Computed properties of Cu2CoI4 (Fmm2)

The starting structure is a calculated one, made by putting other elements into a structure from the Materials Project or the Crystallography Open Database and relaxing it with the learned potential PET-OMat.

r2SCAN: meta-GGA DFT (VASP), gave the structure
HSE06: hybrid DFT (VASP), at the r2SCAN geometry
PBEsol: plane-wave DFT (VASP), relaxed for itself

Computing times, on virtual CPUs of a shared AMD EPYC server
Method | k-points | One run
r2SCAN (VASP) | 4×4×3 | not given
PBEsol (VASP) | 4×4×3 | not given
mBJ (VASP) | 4×4×3 | not given
HSE06 (VASP) | 2×2×2 | not given
PBEsol+DMFT (w2dynamics) | 6×6×6 | 13 min on 8 CPUs
One run is the wall time to compute the 14-atom cell from scratch, at fixed geometry with those k-points, plus any analysis of its bands, orbitals and charges, which differs between methods. DMFT's k-points and times are for primitive cells, which can have fewer atoms, and one run covers its bands and all the iterations of its loop.

To within 0.02 Å, the relaxed crystal has the higher symmetry I-42m. In a test of crystals so near a higher symmetry, about one in twenty had stopped over 1 meV per atom short of its minimum. Spin-orbit coupling is left out of the properties listed below, though the crystal holds I. The formation energy's elemental references include the I2 molecule. Optical values are for the mean permittivity over polarisations, from direct transitions, broadened by 0.1 eV or more, and lack excitons, local fields and phonons. They have a k-mesh of their own (6×6×4), which can leave them a few per cent off. For HSE06 they come from the transitions of r2SCAN, all moved by the difference between the direct gaps, which can jump by a few tenths of an eV where that gap changes its k-point or its bands. The onset of absorption is not the band gap. In tests on known crystals, it was typically 23% too low in PBEsol and 8% too low in r2SCAN, but 9% too high with the hybrid HSE06. Where d or f shells are partly filled, semilocal DFT can put their empty levels several eV too low, or make an insulator a metal, and the spectrum is then far off. Bulk Cu2CoI4 was computed with one antiparallel order, which can lower its symmetry. At its relaxed geometry under PBEsol, the parallel order ends about 20 meV per magnetic atom higher, and no other order was tried.

Property | Method and value
Band gap (eV) | r2SCAN gives 0.87, HSE06 gives 2.33, PBEsol gives 0.24
Formation energy (eV/atom) | r2SCAN gives −0.403, PBEsol gives −0.259
Volume per atom (Å³) | r2SCAN gives 30.83, PBEsol gives 28.94
Onset of strong absorption (10 per μm), in eV | r2SCAN gives 1.29, HSE06 gives 2.69, PBEsol gives 0.80

In r2SCAN the gap is indirect; the valence edge is mainly Cu d and I p; the conduction edge is mainly Co d. Dynamical mean-field theory (PBEsol+DMFT in w2dynamics; U = 8.1 eV and J = 0.88 eV on Co d; a static U of 3 eV on I p) describes the paramagnet at 600 K. Such results depend on U and J, and a gap is typically 0.6 eV off. The paramagnet is an insulator, whose gap is set by a wide band with few states. It has a gap of about 2.7 eV and unscreened d moments of up to 2.9 μB.

At 0 K, the machine-learned potential MACE-MPA-0 finds no imaginary vibration at the zone centre.

{"space_group": "Fmm2 (No. 42)", "abc_angstrom": [8.556, 8.56, 11.787], "angles": [90, 90, 90], "sites": [["Co", "4a", 0, 0, 0.9996], ["Cu", "8b", 0.25, 0.25, 0.2502], ["I", "8d", 0.2498, 0, 0.1237], ["I", "8c", 0, 0.2498, 0.3762]]}